Sb3Se8 (R-3)

This crystal was built from Ir3Se8 (R-3) by replacing Ir by Rh, then replacing Rh by Sb.

Structure relaxed by PBEsol in the program VASP. Relaxed separately: the machine-learned potential PET-OMAD-S.

Computing times, on virtual CPUs of a shared server
Method | k-points | One run
PBEsol (VASP) | 6×6×6 | not given
r2SCAN (GPAW) | 6×6×6 | 3.5 min on 8 CPUs
PET-OMAD-S | n/a | under 1 s on 1 CPU
One run is the wall time to compute the 11-atom cell from scratch, at fixed geometry with those k-points, plus any analysis of its bands, orbitals and charges, which differs between methods.

A machine-learned potential finds that this structure, once disturbed, distorts and gains at least 49 meV per atom. The density of states is a broadened average over interpolated bands, and can be 20% or more from the value at the Fermi level itself.

Property | Method and value
Formation energy (eV/atom) | PBEsol gives −0.052, PET-OMAD-S gives −0.058
Volume per atom (Å³) | PBEsol gives 25.94, PET-OMAD-S gives 25.31
Bulk modulus (GPa) | PET-OMAD-S gives 41
Density of states within 0.4 eV of E_F (states/eV per atom) | PBEsol gives 0.38
Shear modulus (GPa) | PET-OMAD-S gives 15
Debye temperature from elasticity (K) | PET-OMAD-S gives 180

It has no band gap in PBEsol, and the states at the Fermi level are mainly Se p. Local-orbital PBE in the program CP2K disagrees on the volume per atom, giving 29.07 Å³.

At 0 K, local-orbital PBE in the program CP2K finds it unstable, with imaginary vibration at the zone centre (down to 38i cm⁻¹).

data_Sb3Se8
_symmetry_space_group_name_H-M 'R-3'
_symmetry_Int_Tables_number 148
_cell_length_a 9.642
_cell_length_b 9.642
_cell_length_c 10.632
_cell_angle_alpha 90
_cell_angle_beta 90
_cell_angle_gamma 120
loop_
_atom_site_label
_atom_site_fract_x
_atom_site_fract_y
_atom_site_fract_z
Se1 0.2485 0.2061 0.1122
Se2 0 0 0.3696
Sb1 0 0.5 0